Relaxed structures: Sr3TiCr2O9

One point defect at a time was put into Sr3TiCr2O9: O vacancy (next to 2 Cr); Sr vacancy (site 1 of 2). The perfect cell has 45 atoms. Its lattice was held, and the atoms relaxed.

Sr3TiCr2O9 (P3m1), spin-polarized, relaxed in PBEsol:
{"group": "P3m1", "cell": {"a": 5.394, "c": 6.61}, "sites": [["Cr", "1b", "1/3", "2/3", 0.1611], ["Cr", "1c", "2/3", "1/3", 0.8388], ["O", "3d", 0.1693, 0.3386, 0.3294], ["O", "3d", 0.3385, 0.1693, 0.6707], ["O", "3d", 0.5, 0, 0], ["Sr", "1a", 0, 0, 0.9999], ["Sr", "1b", "1/3", "2/3", 0.6661], ["Sr", "1c", "2/3", "1/3", 0.3338], ["Ti", "1a", 0, 0, 0.4999]]}

A neutral O vacancy (next to 2 Cr) in Sr3TiCr2O9 (P3m1), 45-atom cell, spin-polarized, relaxed in PBEsol:
44
Lattice="5.3944 0 6.6102 -2.6972 4.6717 6.6102 -2.6972 -4.6717 6.6102" pbc="T T T"
Ti 0 -0.061 3.249
O -1.351 -0.776 4.421
O 1.36 -0.778 4.419
O 0.054 1.598 4.359
O -1.31 -2.456 6.568
O -2.638 -0.016 6.609
Sr 0 0 6.61
O 2.637 0.016 6.611
Sr 5.282 -0.004 6.599
O -1.309 2.398 6.618
Cr -2.683 1.538 7.672
Cr 2.692 1.564 7.709
Cr -0.006 -2.984 7.775
O -1.3 -3.989 8.674
Sr -2.725 -1.547 8.764
Sr 2.71 -1.547 8.8
O -1.36 0.778 8.801
O 1.351 0.776 8.8
O 4.035 0.761 8.782
O -2.712 3.067 8.804
O -0.053 -1.598 8.861
Sr 0.016 3.07 8.883
Ti 0 0.06 9.971
Sr -2.713 1.602 10.947
O 2.646 -3.064 10.955
O 1.36 -0.761 11.048
Sr 2.684 1.547 11.03
O 0.015 1.605 11.027
O 1.328 3.919 11.046
Sr 0.029 -3.125 11.066
O -3.996 -0.682 11.167
O -1.397 -0.683 11.157
Cr -2.691 -1.688 12.055
Cr 2.702 -1.563 12.122
Cr -0.015 3.134 12.158
O 1.348 -2.336 13.22
Sr 0.112 0.004 13.231
O -1.39 2.272 13.212
O 1.348 2.336 13.221
O -1.389 -2.215 13.263
O -1.398 0.683 15.275
O 1.37 0.752 15.395
O 0.052 -1.607 15.487
Ti 0 0 16.525

A neutral Sr vacancy (site 1 of 2) in Sr3TiCr2O9 (P3m1), 45-atom cell, spin-polarized, relaxed in PBEsol:
{"group": "R3", "cell": {"a": 9.343, "c": 19.831}, "sites": [["Cr", "9b", 0.0006, 0.6725, 0.9465], ["Cr", "9b", 0.0058, 0.3386, 0.7195], ["O", "9b", 0, 0.5, 0.9997], ["O", "9b", 0.0001, 0.8269, 0.8886], ["O", "9b", 0.0008, 0.17, 0.7758], ["O", "9b", 0.0008, 0.8308, 0.557], ["O", "9b", 0.0017, 0.5014, 0.333], ["O", "9b", 0.1602, 0.4934, 0.7774], ["O", "9b", 0.1641, 0.4967, 0.109], ["O", "9b", 0.1641, 0.6674, 0.8902], ["O", "9b", 0.167, 0.335, 0.9996], ["Sr", "3a", 0, 0, 0.3324], ["Sr", "3a", 0, 0, 0.6669], ["Sr", "9b", 0.0005, 0.6682, 0.11], ["Sr", "9b", 0.0015, 0.3344, 0.556], ["Ti", "3a", 0, 0, 0.1644], ["Ti", "3a", 0, 0, 0.4997], ["Ti", "3a", 0, 0, 0.8349]]}
